Orthorhombic SnSi3C4 from first principles

The starting structure is that of SiC (F-43m), with 1/4 of the Si replaced by Sn in one ordered arrangement.

How was it computed?
The geometry is from PBEsol (GPAW, 550 eV cutoff) under symmetry constraints. Single-point runs followed with G0W0@PBE (VASP). Values from the machine-learned potential PET-MAD-S 1.6 follow a separate relaxation.

Computing times, on virtual CPUs of a shared server
Method | k-points | One run
PBEsol (GPAW) | 8×4×6 | 69 s on 2 CPUs
r2SCAN+D3(BJ) (VASP) | 8×4×6 | not given
PBE0 (PySCF) | 4×2×3 | not given
G0W0@PBE (VASP) | 4×2×3 | not given
PET-MAD-S 1.6 | n/a | under 1 s on 1 CPU
One run is the wall time to compute the 8-atom cell from scratch, at fixed geometry with those k-points, plus any analysis of its bands, orbitals and charges, which differs between methods.

The G0W0@PBE gap is rough, as its k-mesh is coarse. The formation energy's elemental references include diamond-cubic C.

What does the calculation predict?
Band gap (eV): PBEsol gives 0.84, G0W0@PBE gives 1.58
Formation energy (eV/atom): PBEsol gives 0.063, PET-MAD-S 1.6 gives 0.008
Volume per atom (Å³): PBEsol gives 11.59, PET-MAD-S 1.6 gives 11.65
Bulk modulus (GPa): PBEsol gives 197, PET-MAD-S 1.6 gives 192

In PBEsol the gap is indirect; the valence edge is mainly C p. The hybrid PBE0 in the program PySCF disagrees on the band gap, giving 2.41 eV.

What is known of its stability?
At 0 K, PBEsol finds no imaginary vibration at the zone centre. In PBEsol it is unstable against its elements.

Where are the atoms?
data_SnSi3C4
_symmetry_space_group_name_H-M 'Pmm2'
_symmetry_Int_Tables_number 25
_cell_length_a 3.191
_cell_length_b 6.416
_cell_length_c 4.527
_cell_angle_alpha 90
_cell_angle_beta 90
_cell_angle_gamma 90
loop_
_atom_site_label
_atom_site_fract_x
_atom_site_fract_y
_atom_site_fract_z
C1 0 0.226 0.9813
C2 0.5 0.5 0.5562
C3 0.5 0 0.4867
Si1 0.5 0.2387 0.7498
Si2 0 0 0.2444
Sn1 0 0.5 0.2505